Relaxed structures: Rb2MoO2S2

Films of Rb2MoO2S2 with (001) faces were cut to different thicknesses. Each has the bulk's composition, and bare surfaces. The in-plane lattice was held at the bulk's, and all atoms relaxed.

Rb2MoO2S2 (C2/c), relaxed in HSE06:
{"group": "C2/c", "cell": {"a": 11.917, "b": 7.35, "c": 10.343, "beta": 123.38}, "sites": [["Mo", "4e", 0, 0.4261, 0.25], ["O", "8f", 0.1426, 0.44, 0.8274], ["Rb", "8f", 0.2145, 0.0543, 0.8298], ["S", "8f", 0.019, 0.2489, 0.434]]}

Rb2MoO2S2 (C2/c), relaxed in PBEsol:
{"group": "C2/c", "cell": {"a": 11.526, "b": 7.245, "c": 9.892, "beta": 121.4}, "sites": [["Mo", "4e", 0, 0.4259, 0.25], ["O", "8f", 0.1466, 0.4382, 0.8264], ["Rb", "8f", 0.2106, 0.0513, 0.8327], ["S", "8f", 0.0177, 0.2459, 0.4409]]}

Rb2MoO2S2 (C2/c), relaxed in r2SCAN:
{"group": "C2/c", "cell": {"a": 11.544, "b": 7.37, "c": 9.923, "beta": 121.12}, "sites": [["Mo", "4e", 0, 0.424, 0.25], ["O", "8f", 0.1454, 0.4421, 0.8251], ["Rb", "8f", 0.2075, 0.0553, 0.8323], ["S", "8f", 0.0177, 0.2466, 0.4408]]}

Rb2MoO2S2 (C2/c), relaxed in r2SCAN+SOC:
{"group": "C2/c", "cell": {"a": 11.542, "b": 7.369, "c": 9.921, "beta": 121.1}, "sites": [["Mo", "4e", 0, 0.4239, 0.25], ["O", "8f", 0.1453, 0.4421, 0.825], ["Rb", "8f", 0.2075, 0.0553, 0.8324], ["S", "8f", 0.0177, 0.2466, 0.4408]]}

The (001) surface of Rb2MoO2S2 (C2/c), 4.2 Å film, relaxed in HSE06:
7
Lattice="6.9996 -0.0579 0 -3.0872 6.2823 0 0 0 16.2239" pbc="T T F"
S 3.151 0.183 6.443
Rb 2.038 3.602 7.188
O 4.16 5.497 7.704
Mo -1.153 5.674 8.112
O -0.528 4.103 8.52
Rb 5.683 1.311 9.036
S 2.12 0.831 9.781

The (001) surface of Rb2MoO2S2 (C2/c), 4.2 Å film, relaxed in PBEsol:
7
Lattice="6.807 0.0002 0 -2.9514 6.1338 0 0 0 16.2239" pbc="T T F"
S 3.117 0.211 6.449
Rb 2.023 3.512 7.188
O 4.039 5.439 7.687
Mo -1.069 5.562 8.112
O -0.444 3.978 8.537
Rb 5.5 1.326 9.036
S 2.052 0.88 9.775

The (001) surface of Rb2MoO2S2 (C2/c), 4.2 Å film, relaxed in r2SCAN:
7
Lattice="6.8466 0.0484 0 -2.9251 6.1905 0 0 0 16.2239" pbc="T T F"
S 3.111 0.222 6.437
Rb 2.086 3.573 7.17
O 4.111 5.544 7.698
Mo -1.038 5.623 8.112
O -0.415 4.037 8.525
Rb 5.532 1.407 9.054
S 2.068 0.877 9.787

The (001) surface of Rb2MoO2S2 (C2/c), 4.2 Å film, relaxed in r2SCAN+SOC:
7
Lattice="6.8498 0.0467 0 -2.928 6.1926 0 0 0 16.2239" pbc="T T F"
S 3.114 0.22 6.437
Rb 2.086 3.573 7.171
O 4.112 5.544 7.697
Mo -1.039 5.624 8.112
O -0.418 4.039 8.527
Rb 5.535 1.405 9.052
S 2.068 0.878 9.787

The (001) surface of Rb2MoO2S2 (C2/c), 8.4 Å film, relaxed in HSE06:
14
Lattice="6.9996 -0.0579 0 -3.0872 6.2823 0 0 0 20.4455" pbc="T T F"
S 3.361 0.093 6.425
Rb 2.155 3.639 7.397
O -2.728 5.641 7.431
Mo -1.103 5.714 8.007
O -0.593 4.152 8.589
Rb 5.63 1.225 8.877
S 2.084 0.93 9.65
S 2.895 4.624 10.795
Rb -0.651 4.329 11.569
O 5.572 1.403 11.856
Mo 2.995 6.123 12.438
Rb 2.824 1.915 13.049
O -2.38 6.253 13.015
S 1.618 5.461 14.021

The (001) surface of Rb2MoO2S2 (C2/c), 8.4 Å film, relaxed in PBEsol:
14
Lattice="6.807 0.0002 0 -2.9514 6.1338 0 0 0 20.4455" pbc="T T F"
S 3.24 0.253 6.5
Rb 2.082 3.614 7.418
O 4.087 5.599 7.471
Mo -1.085 5.667 8.068
O -0.546 4.078 8.604
Rb 5.392 1.311 8.94
S 1.954 0.991 9.749
S 2.933 4.495 10.697
Rb -0.505 4.175 11.505
O 5.433 1.407 11.841
Mo 3.021 5.953 12.378
Rb 2.805 1.872 13.028
O -2.151 6.021 12.975
S 1.647 5.233 13.945

The (001) surface of Rb2MoO2S2 (C2/c), 8.4 Å film, relaxed in r2SCAN:
14
Lattice="6.8466 0.0484 0 -2.9251 6.1905 0 0 0 20.4455" pbc="T T F"
S 3.233 0.282 6.474
Rb 2.142 3.689 7.388
O 4.152 5.727 7.464
Mo -1.06 5.747 8.051
O -0.525 4.156 8.577
Rb 5.408 1.408 8.937
S 1.962 1.01 9.744
S 2.992 4.579 10.702
Rb -0.454 4.181 11.509
O 5.48 1.434 11.868
Mo 3.089 6.033 12.395
O -2.122 6.053 12.981
Rb 2.812 1.901 13.057
S 1.721 5.307 13.972

The (001) surface of Rb2MoO2S2 (C2/c), 8.4 Å film, relaxed in r2SCAN+SOC:
14
Lattice="6.8498 0.0467 0 -2.928 6.1926 0 0 0 20.4455" pbc="T T F"
S 3.231 0.286 6.475
Rb 2.139 3.694 7.388
O 4.15 5.732 7.466
Mo -1.064 5.752 8.051
O -0.53 4.161 8.577
Rb 5.408 1.409 8.939
S 1.962 1.012 9.745
S 2.994 4.578 10.7
Rb -0.453 4.181 11.507
O 5.485 1.429 11.869
Mo 3.092 6.03 12.394
O -2.123 6.05 12.98
Rb 2.817 1.896 13.058
S 1.724 5.303 13.971

The (001) surface of Rb2MoO2S2 (C2/c), 12.7 Å film, relaxed in HSE06:
21
Lattice="6.9996 -0.0579 0 -3.0872 6.2823 0 0 0 24.667" pbc="T T F"
S 3.344 0.054 6.369
Rb 2.143 3.601 7.327
O -2.732 5.588 7.395
Mo -1.105 5.675 7.967
O -0.578 4.119 8.551
Rb 5.623 1.206 8.77
S 2.083 0.899 9.599
S 2.993 4.591 10.735
Rb -0.633 4.275 11.583
O 5.55 1.347 11.689
Mo 3.018 6.121 12.334
O 0.706 0.05 12.978
Rb 2.938 2.03 13.084
S 1.651 5.435 13.932
S -1.282 3.015 15.068
Rb 0.547 0.055 15.897
O 2.774 2.012 16.117
Mo 4.405 2.212 16.7
O 5.031 0.708 17.272
Rb 1.127 4.24 17.34
S 4.41 3.726 18.298

The (001) surface of Rb2MoO2S2 (C2/c), 12.7 Å film, relaxed in PBEsol:
21
Lattice="6.807 0.0002 0 -2.9514 6.1338 0 0 0 24.667" pbc="T T F"
S 3.225 0.176 6.486
Rb 2.069 3.554 7.418
O 4.084 5.514 7.483
Mo -1.086 5.607 8.075
O -0.535 4.031 8.635
Rb 5.39 1.281 8.864
S 1.947 0.955 9.732
S 2.934 4.495 10.718
Rb -0.552 4.162 11.587
O 5.352 1.404 11.7
Mo 2.977 6.012 12.334
O 0.746 0.02 12.967
Rb 2.839 2.03 13.08
S 1.628 5.316 13.949
S -1.133 2.891 14.935
Rb 0.618 0.001 15.803
O 2.714 1.989 16.032
Mo 4.373 2.176 16.592
O 4.999 0.66 17.184
Rb 1.155 4.128 17.249
S 4.417 3.705 18.181

The (001) surface of Rb2MoO2S2 (C2/c), 12.7 Å film, relaxed in r2SCAN:
21
Lattice="6.8466 0.0484 0 -2.9251 6.1905 0 0 0 24.667" pbc="T T F"
S 3.215 0.206 6.451
Rb 2.125 3.63 7.379
O 4.146 5.642 7.465
Mo -1.064 5.688 8.048
O -0.518 4.11 8.6
Rb 5.403 1.379 8.842
S 1.949 0.977 9.716
S 2.979 4.576 10.71
Rb -0.518 4.165 11.584
O 5.378 1.429 11.707
Mo 3.027 6.093 12.334
O -2.196 6.19 12.96
Rb 2.826 2.063 13.084
S 1.681 5.392 13.957
S -1.116 2.903 14.951
Rb -2.252 6.19 15.825
O 2.776 2.039 16.067
Mo 4.435 2.231 16.619
O 5.06 0.715 17.202
Rb 1.198 4.212 17.288
S 4.486 3.759 18.216

The (001) surface of Rb2MoO2S2 (C2/c), 12.7 Å film, relaxed in r2SCAN+SOC:
21
Lattice="6.8498 0.0467 0 -2.928 6.1926 0 0 0 24.667" pbc="T T F"
S 3.222 0.2 6.451
Rb 2.129 3.627 7.382
O 4.154 5.637 7.467
Mo -1.06 5.685 8.05
O -0.514 4.108 8.602
Rb 5.412 1.373 8.842
S 1.956 0.973 9.716
S 2.979 4.577 10.71
Rb -0.52 4.167 11.586
O 5.382 1.427 11.707
Mo 3.027 6.094 12.334
O -2.2 6.193 12.96
Rb 2.828 2.062 13.081
S 1.681 5.393 13.957
S -1.124 2.909 14.951
Rb 0.666 0.004 15.825
O 2.773 2.042 16.065
Mo 4.43 2.234 16.617
O 5.055 0.719 17.2
Rb 1.193 4.215 17.285
S 4.481 3.761 18.216
